CsLi2Cl3 (Cmcm)

CsLi2Cl3 was built from CsCu2Cl3 (Cmcm) by replacing Cu by Li.

How was it computed?
We optimised the atoms and lattice with plane-wave r2SCAN in VASP, keeping the symmetry. We then ran the hybrid HSE06 (VASP) on the result. For comparison we relaxed it with PBEsol (Quantum ESPRESSO) and the machine-learned potential PET-MAD-S 1.6.

Computing times, on virtual CPUs of a shared server
Method | k-points | One run
r2SCAN (VASP) | 3×3×5 | not given
r2SCAN (GPAW) | 3×3×5 | 3 min on 6 CPUs
PBEsol (Quantum ESPRESSO) | 3×3×5 | not given
HSE06 (VASP) | 2×2×3 | not given
PET-MAD-S 1.6 | n/a | under 1 s on 1 CPU
One run is the wall time to compute the 12-atom cell from scratch, at fixed geometry with those k-points, plus any analysis of its bands, orbitals and charges, which differs between methods.

What does the calculation predict?
Property | r2SCAN | HSE06 | PBEsol | PET-MAD-S 1.6
Band gap (eV) | 6.29 | 6.91 | 5.46 | n/a
Formation energy (eV/atom) | −2.136 | n/a | −1.921 | −2.146
Volume per atom (Å³) | 26.68 | n/a | 25.97 | 26.96
Bulk modulus (GPa) | n/a | n/a | n/a | 12
Harmonic-mean electron mass (m_e) | 0.451 | n/a | 0.432 | n/a

In r2SCAN the gap is nearly direct; the valence edge is mainly Cl p; the conduction edge is mainly Cl s and Cs s.

What is known of its stability?
At 0 K, PET-MAD-S 1.6 finds no imaginary vibration in a supercell of 24 atoms.

Where are the atoms?
The crystal is orthorhombic, Cmcm (No. 63), with a = 9.602 Å, b = 11.569 Å, c = 5.765 Å. Its sites are Cl 4c (0, 0.0995, 1/4), 8g (0.215, 0.3896, 1/4); Li 8e (0.158, 0, 0); Cs 4c (0, 0.6769, 1/4).